Relaxed structures: Ge3N4

One point defect at a time was put into Ge3N4: Ge vacancy; F interstitial. The perfect cell has 28 atoms. Its lattice was held, and the atoms relaxed.

A neutral Ge vacancy in Ge3N4 (I-43d), 28-atom cell, spin-polarized, relaxed in PBE (GPAW):
{"group": "P-4", "cell": {"a": 6.897, "c": 6.897}, "sites": [["Ge", "1b", 0, 0, 0.5], ["Ge", "2g", 0, 0.5, 0.7521], ["Ge", "4h", 0.1236, 0.7437, 0.1284], ["Ge", "4h", 0.2514, 0.3774, 0.3713], ["N", "4h", 0.0334, 0.2178, 0.3475], ["N", "4h", 0.0358, 0.2812, 0.9086], ["N", "4h", 0.2309, 0.5173, 0.6065], ["N", "4h", 0.2671, 0.5175, 0.1428]]}

A neutral F interstitial in Ge3N4 (I-43d), 28-atom cell, spin-polarized, relaxed in PBE (GPAW):
{"group": "P-4", "cell": {"a": 6.897, "c": 6.897}, "sites": [["F", "1a", 0, 0, 0], ["Ge", "1b", 0, 0, 0.5], ["Ge", "1c", 0.5, 0.5, 0], ["Ge", "2g", 0, 0.5, 0.7383], ["Ge", "4h", 0.1234, 0.7503, 0.1187], ["Ge", "4h", 0.2499, 0.3753, 0.373], ["N", "4h", 0.0309, 0.2191, 0.3426], ["N", "4h", 0.0464, 0.3052, 0.9092], ["N", "4h", 0.2216, 0.5321, 0.59], ["N", "4h", 0.2818, 0.5307, 0.1559]]}
